Trigonal Cd7HgSe7Te from first principles

The starting structure is that of CdSe (P6_3mc), with 1/8 of the Cd replaced by Hg and 1/8 of the Se replaced by Te in one ordered arrangement.

The geometry is from r2SCAN (our DFT code, 500 eV cutoff) under symmetry constraints. Values from PBEsol (our DFT code), the machine-learned potential MACE-MPA-0 and mBEEF (VASP) follow a separate relaxation.

Computing times, on virtual CPUs of a shared AMD EPYC server
Method | k-points | One run
r2SCAN (our DFT code) | 7×7×1 | 72 s on 2 CPUs
r2SCAN (VASP) | 7×7×1 | not given
PBEsol (our DFT code) | 7×7×1 | 72 s on 1 CPU
r2SCAN+rVV10 (our DFT code) | 7×7×1 | 32 s on 2 CPUs
mBEEF (VASP) | 7×7×1 | not given
HSE06 (VASP) | 3×3×1 | not given
HSE06 (our DFT code) | 3×3×1 | 76 s on 2 CPUs
MACE-MPA-0 | n/a | under 1 s on 1 CPU
One run is the wall time to compute the 16-atom cell from scratch, at fixed geometry with those k-points, plus any analysis of its bands, orbitals and charges, which differs between methods. Semilocal runs correct the energies, forces and stresses of HSE06 (VASP) and HSE06 (our DFT code) for a coarse k-mesh, and a single run's time leaves them out.

mBEEF is a meta-GGA that was fitted to molecules, solids and adsorption together.

Trigonal, P3m1 (No. 156), with a = 4.382 Å, c = 28.591 Å
Se 1b (1/3, 2/3, 0.2204), 1c (2/3, 1/3, 0.0976), 1b (1/3, 2/3, 0.4677), 1c (2/3, 1/3, 0.3452), 1b (1/3, 2/3, 0.7132), 1c (2/3, 1/3, 0.5905), 1b (1/3, 2/3, 0.9749)
Cd 1b (1/3, 2/3, 0.1271), 1b (1/3, 2/3, 0.3745), 1c (2/3, 1/3, 0.4973), 1b (1/3, 2/3, 0.6200), 1c (2/3, 1/3, 0.7430), 1b (1/3, 2/3, 0.8822), 1c (2/3, 1/3, 0.0045)
Te 1c (2/3, 1/3, 0.8423)
Hg 1c (2/3, 1/3, 0.2514)

Hg has 4 Se at 2.68 Å.

Property | Method and value
Formation energy (eV/atom) | r2SCAN gives −0.665, PBEsol gives −0.491, MACE-MPA-0 gives −0.561, mBEEF gives −0.602
Bulk modulus (GPa) | PBEsol gives 50, MACE-MPA-0 gives 38
Shear modulus (GPa) | PBEsol gives 14, MACE-MPA-0 gives 13

At 0 K, PBEsol finds no imaginary vibration at the zone centre.